Relaxed structures: Nb2Co3Zn2

Films of Nb2Co3Zn2 were cut with (0001), (11-20) or (10-11) faces. Each has the bulk's composition, and bare surfaces. Indices refer to the conventional cell of the ordered crystal (R-3m). The in-plane lattice was held at the bulk's, and all atoms relaxed.

Nb2Co3Zn2 (R-3m), spin-polarized, relaxed in r2SCAN:
{"group": "R-3m", "cell": {"a": 4.223, "c": 19.004}, "sites": [["Co", "3a", 0, 0, 0], ["Co", "6c", 0, 0, 0.2605], ["Nb", "6c", 0, 0, 0.3882], ["Zn", "6c", 0, 0, 0.1331]]}

The (0001) surface of Nb2Co3Zn2 (R-3m), 12.6 Å film, spin-polarized, relaxed in r2SCAN:
14
Lattice="4.2234 0 0 -2.1117 3.6576 0 0 0 24.3769" pbc="T T F"
Zn 0 2.438 6.539
Co 0 0 7.586
Nb 2.112 1.219 7.929
Co 0 2.438 9.067
Nb 0 0 10.013
Co 2.112 1.219 10.406
Zn 0 2.438 11.556
Zn 2.112 1.219 12.821
Co 0 2.438 13.971
Nb 0 0 14.364
Co 2.112 1.219 15.31
Nb 0 2.438 16.448
Co 0 0 16.791
Zn 2.112 1.219 17.837

The (11-20) surface of Nb2Co3Zn2 (R-3m), 10.5 Å film, spin-polarized, relaxed in r2SCAN:
35
Lattice="6.788 -0.0178 0 -2.6098 6.8338 0 0 0 21.3664" pbc="T T F"
Zn 3.128 2.523 6.442
Zn 1.05 4.293 6.442
Nb 5.414 0.767 6.485
Co 0.828 1.68 6.519
Co 3.35 5.136 6.519
Nb -1.236 6.049 6.485
Co -1.305 3.417 6.589
Co 0 0 8.505
Co 4.664 1.698 8.545
Co -0.486 5.118 8.545
Zn 2.363 0.901 8.571
Nb 0.11 2.671 8.574
Nb 4.068 4.145 8.574
Zn 1.815 5.915 8.571
Nb 5.404 0.741 10.683
Co 0.861 1.637 10.683
Zn 3.13 2.467 10.683
Co -1.305 3.417 10.683
Zn 1.048 4.349 10.683
Co 3.317 5.179 10.683
Nb -1.225 6.075 10.683
Zn 2.363 0.901 12.796
Co 4.664 1.698 12.821
Nb 0.11 2.671 12.793
Nb 4.068 4.145 12.793
Co -0.486 5.118 12.821
Zn 1.815 5.915 12.796
Co 0 0 12.861
Co 0.828 1.68 14.848
Co -1.305 3.417 14.778
Co 3.35 5.136 14.848
Nb 5.414 0.767 14.881
Zn 3.128 2.523 14.924
Zn 1.05 4.293 14.924
Nb -1.236 6.049 14.881

The (11-20) surface of Nb2Co3Zn2 (R-3m), 10.5 Å film, spin-polarized, relaxed in PBEsol:
35
Lattice="6.7696 0.0001 0 -2.5849 6.7685 0 0 0 21.3664" pbc="T T F"
Zn 3.133 2.565 6.414
Zn 1.052 4.203 6.414
Nb 5.406 0.814 6.519
Nb -1.221 5.955 6.519
Co 0.856 1.615 6.62
Co 3.328 5.154 6.62
Co -1.292 3.384 6.7
Co 0 0 8.497
Zn 2.371 0.891 8.562
Co 4.659 1.699 8.598
Nb 0.132 2.652 8.596
Nb 4.053 4.117 8.596
Co -0.474 5.07 8.598
Zn 1.814 5.878 8.562
Nb 5.395 0.746 10.683
Co 0.869 1.626 10.683
Zn 3.137 2.434 10.683
Co -1.292 3.384 10.683
Zn 1.047 4.334 10.683
Co 3.316 5.143 10.683
Nb -1.21 6.023 10.683
Zn 2.371 0.891 12.804
Co 4.659 1.699 12.769
Nb 0.132 2.652 12.77
Nb 4.053 4.117 12.77
Co -0.474 5.07 12.769
Zn 1.814 5.878 12.804
Co 0 0 12.869
Co 0.856 1.615 14.747
Co -1.292 3.384 14.666
Co 3.328 5.154 14.747
Nb 5.406 0.814 14.848
Nb -1.221 5.955 14.848
Zn 3.133 2.565 14.952
Zn 1.052 4.203 14.952

The (10-11) surface of Nb2Co3Zn2 (R-3m), 10.7 Å film, spin-polarized, relaxed in PBEsol:
21
Lattice="6.7696 0.0001 0 -1.2925 3.9784 0 0 0 22.8798" pbc="T T F"
Nb 4.71 3.729 6.685
Co 1.267 0.412 7.296
Zn 3.615 1.174 7.293
Co 5.912 1.921 7.933
Zn 1.566 2.708 7.91
Co 3.794 3.432 8.744
Nb 0.583 0.19 9.489
Nb 4.381 1.423 9.98
Zn 1.976 2.841 10.545
Co -0.274 2.11 10.833
Co 4.185 3.559 11.44
Co 3.166 1.029 12.047
Zn 0.916 0.298 12.335
Nb 5.28 1.715 12.899
Nb 2.309 2.949 13.39
Co 4.575 3.685 14.136
Co 3.749 1.218 14.947
Zn 1.326 0.431 14.97
Zn 6.047 1.964 15.587
Co 1.625 2.727 15.584
Nb 3.659 3.388 16.195
